Relaxed structures: BaRh2GeP

In BaRh2GeP, every Ba atom was replaced by Ca, Sr or La. Each began in the structure of BaRh2GeP, and the atoms and the lattice relaxed within its symmetry.

BaRh2GeP (I4mm), relaxed in BEEF-vdW (VASP):
{"group": "I4mm", "cell": {"a": 4.066, "c": 12.883}, "sites": [["Ba", "2a", 0, 0, 0.9986], ["Ge", "2a", 0, 0, 0.6514], ["P", "2a", 0, 0, 0.3538], ["Rh", "4b", 0, 0.5, 0.2636]]}

BaRh2GeP (I4mm), relaxed in optB88-vdW (VASP):
{"group": "I4mm", "cell": {"a": 4.044, "c": 12.792}, "sites": [["Ba", "2a", 0, 0, 0.9995], ["Ge", "2a", 0, 0, 0.6508], ["P", "2a", 0, 0, 0.3547], ["Rh", "4b", 0, 0.5, 0.263]]}

BaRh2GeP (I4mm), relaxed in r2SCAN+rVV10 (VASP):
{"group": "I4mm", "cell": {"a": 4.007, "c": 12.833}, "sites": [["Ba", "2a", 0, 0, 0.9998], ["Ge", "2a", 0, 0, 0.6525], ["P", "2a", 0, 0, 0.3529], ["Rh", "4b", 0, 0.5, 0.2629]]}

BaRh2GeP (I4mm), relaxed in HSE06 (our DFT code):
{"group": "I4mm", "cell": {"a": 3.999, "c": 12.873}, "sites": [["Ba", "2a", 0, 0, 0.9985], ["Ge", "2a", 0, 0, 0.6542], ["P", "2a", 0, 0, 0.3515], ["Rh", "4b", 0, 0.5, 0.2634]]}

CaRh2GeP (I4mm), relaxed in PBEsol (our DFT code):
{"group": "I4mm", "cell": {"a": 4.029, "c": 10.121}, "sites": [["Ca", "2a", 0, 0, 0.0026], ["Ge", "2a", 0, 0, 0.6235], ["P", "2a", 0, 0, 0.3792], ["Rh", "4b", 0, 0.5, 0.2628]]}

CaRh2GeP (I4mm), relaxed in optB88-vdW (VASP):
{"group": "I4mm", "cell": {"a": 4.09, "c": 10.221}, "sites": [["Ca", "2a", 0, 0, 0.0025], ["Ge", "2a", 0, 0, 0.6246], ["P", "2a", 0, 0, 0.3793], ["Rh", "4b", 0, 0.5, 0.2623]]}

CaRh2GeP (I4mm), relaxed in r2SCAN+rVV10 (VASP):
{"group": "I4mm", "cell": {"a": 4.05, "c": 10.164}, "sites": [["Ca", "2a", 0, 0, 0.0026], ["Ge", "2a", 0, 0, 0.6244], ["P", "2a", 0, 0, 0.3793], ["Rh", "4b", 0, 0.5, 0.2623]]}

SrRh2GeP (I4mm), relaxed in BEEF-vdW (VASP) (doubtful: it relaxed to a cell whose proportions differ from the given one's by over 8%):
{"group": "I4mm", "cell": {"a": 4.064, "c": 11.867}, "sites": [["Ge", "2a", 0, 0, 0.6416], ["P", "2a", 0, 0, 0.3636], ["Rh", "4b", 0, 0.5, 0.2636], ["Sr", "2a", 0, 0, 0.9985]]}

SrRh2GeP (I4mm), relaxed in optB88-vdW (VASP) (doubtful: it relaxed to a cell whose proportions differ from the given one's by over 8%):
{"group": "I4mm", "cell": {"a": 4.05, "c": 11.668}, "sites": [["Ge", "2a", 0, 0, 0.64], ["P", "2a", 0, 0, 0.3654], ["Rh", "4b", 0, 0.5, 0.2628], ["Sr", "2a", 0, 0, 0.9998]]}

SrRh2GeP (I4mm), relaxed in r2SCAN+rVV10 (VASP):
{"group": "I4mm", "cell": {"a": 4.067, "c": 10.956}, "sites": [["Ge", "2a", 0, 0, 0.6355], ["P", "2a", 0, 0, 0.3702], ["Rh", "4b", 0, 0.5, 0.262], ["Sr", "2a", 0, 0, 0.0013]]}

SrRh2GeP (I4mm), relaxed in HSE06 (our DFT code):
{"group": "I4mm", "cell": {"a": 4.051, "c": 10.927}, "sites": [["Ge", "2a", 0, 0, 0.6352], ["P", "2a", 0, 0, 0.3702], ["Rh", "4b", 0, 0.5, 0.2623], ["Sr", "2a", 0, 0, 0.0008]]}

LaRh2GeP (I4mm), relaxed in BEEF-vdW (VASP):
{"group": "I4mm", "cell": {"a": 4.155, "c": 10.413}, "sites": [["Ge", "2a", 0, 0, 0.6249], ["La", "2a", 0, 0, 0.0019], ["P", "2a", 0, 0, 0.3817], ["Rh", "4b", 0, 0.5, 0.2612]]}

LaRh2GeP (I4mm), relaxed in optB88-vdW (VASP):
{"group": "I4mm", "cell": {"a": 4.14, "c": 10.434}, "sites": [["Ge", "2a", 0, 0, 0.6264], ["La", "2a", 0, 0, 0.0021], ["P", "2a", 0, 0, 0.3814], ["Rh", "4b", 0, 0.5, 0.2605]]}

LaRh2GeP (I4mm), relaxed in r2SCAN+rVV10 (VASP):
{"group": "I4mm", "cell": {"a": 4.107, "c": 10.353}, "sites": [["Ge", "2a", 0, 0, 0.6264], ["La", "2a", 0, 0, 0.0022], ["P", "2a", 0, 0, 0.3808], ["Rh", "4b", 0, 0.5, 0.2607]]}

LaRh2GeP (I4mm), relaxed in HSE06 (our DFT code):
{"group": "I4mm", "cell": {"a": 4.078, "c": 10.399}, "sites": [["Ge", "2a", 0, 0, 0.6261], ["La", "2a", 0, 0, 0.0018], ["P", "2a", 0, 0, 0.3815], ["Rh", "4b", 0, 0.5, 0.2608]]}

CaRh2GeP (I4mm), held on the lattice of BaRh2GeP, relaxed in PBEsol (our DFT code):
{"group": "I4mm", "cell": {"a": 3.987, "c": 12.657}, "sites": [["Ca", "2a", 0, 0, 0.9831], ["Ge", "2a", 0, 0, 0.6498], ["P", "2a", 0, 0, 0.3621], ["Rh", "4b", 0, 0.5, 0.268]]}

CaRh2GeP (I4mm), held on the lattice of BaRh2GeP, relaxed in BEEF-vdW (VASP):
{"group": "I4mm", "cell": {"a": 4.066, "c": 12.883}, "sites": [["Ca", "2a", 0, 0, 0.9777], ["Ge", "2a", 0, 0, 0.6517], ["P", "2a", 0, 0, 0.3628], ["Rh", "4b", 0, 0.5, 0.2693]]}

CaRh2GeP (I4mm), held on the lattice of BaRh2GeP, relaxed in optB88-vdW (VASP):
{"group": "I4mm", "cell": {"a": 4.044, "c": 12.792}, "sites": [["Ca", "2a", 0, 0, 0.98], ["Ge", "2a", 0, 0, 0.6505], ["P", "2a", 0, 0, 0.3636], ["Rh", "4b", 0, 0.5, 0.2684]]}

CaRh2GeP (I4mm), held on the lattice of BaRh2GeP, relaxed in r2SCAN+rVV10 (VASP):
{"group": "I4mm", "cell": {"a": 4.007, "c": 12.832}, "sites": [["Ca", "2a", 0, 0, 0.9846], ["Ge", "2a", 0, 0, 0.6514], ["P", "2a", 0, 0, 0.3605], ["Rh", "4b", 0, 0.5, 0.2672]]}

CaRh2GeP (I4mm), held on the lattice of BaRh2GeP, relaxed in HSE06 (our DFT code):
{"group": "I4mm", "cell": {"a": 4.0, "c": 12.872}, "sites": [["Ca", "2a", 0, 0, 0.9801], ["Ge", "2a", 0, 0, 0.6543], ["P", "2a", 0, 0, 0.3591], ["Rh", "4b", 0, 0.5, 0.2687]]}
